Crystal record: Ta3VSe10 (Pm)

Ta3VSe10 was derived from Ta3VO10 (Pm; itself made from Ta2O5 by substitution) by replacing O by Se.

VASP relaxed the cell in LDA, with PBE PAW potentials (V_sv, Se, Ta_pv), a 520 eV cutoff, Gaussian smearing of 0.1 eV. That geometry also served for r2SCAN (VASP). A copy was also relaxed with the machine-learned potential PET-MAD-S 1.6.

Computing times, on virtual CPUs of a shared server
Method | k-points | One run
LDA (VASP) | 4×7×4 | 2.5 min on 8 CPUs
r2SCAN (VASP) | 4×7×4 | 2.7 min on 16 CPUs
PET-MAD-S 1.6 | n/a | under 1 s on 1 CPU
One run is the wall time to compute the 14-atom cell from scratch, at fixed geometry with those k-points, plus any analysis of its bands, orbitals and charges, which differs between methods.

A machine-learned potential finds that this structure, once disturbed, distorts and gains at least 103 meV per atom. The density of states is a broadened average over interpolated bands, and can be 20% or more from the value at the Fermi level itself.

The crystal is monoclinic (Pm). Its primitive cell in POSCAR format:
Ta3VSe10
1.0
7.9288 0 -0.227
0 4.9725 0
-2.9154 0 9.383
Se V Ta
10 1 3
Direct
0.1012 0.5 0.8781
0.7863 0.5 0.0797
0.2068 0 0.679
0.8678 0 0.3469
0.4553 0 0.0147
0.204 0.5 0.4161
0.9143 0.5 0.6349
0.1216 0 0.143
0.8121 0 0.8312
0.5354 0 0.4788
0.1481 0 0.9018
0.7738 0 0.0755
0.2147 0 0.4237
0.8587 0 0.5965

At 0 K, PET-MAD-S 1.6 finds it unstable, with imaginary vibration at the zone centre (down to 79i cm⁻¹).

Property | Method and value
Formation energy (eV/atom) | LDA gives −0.350
Volume per atom (Å³) | LDA gives 26.19, PET-MAD-S 1.6 gives 27.17
Density of states within 0.4 eV of E_F (states/eV per atom) | LDA gives 0.51, r2SCAN gives 0.45

It has no band gap in LDA, and the states at the Fermi level are mainly Se p, V d and Ta d.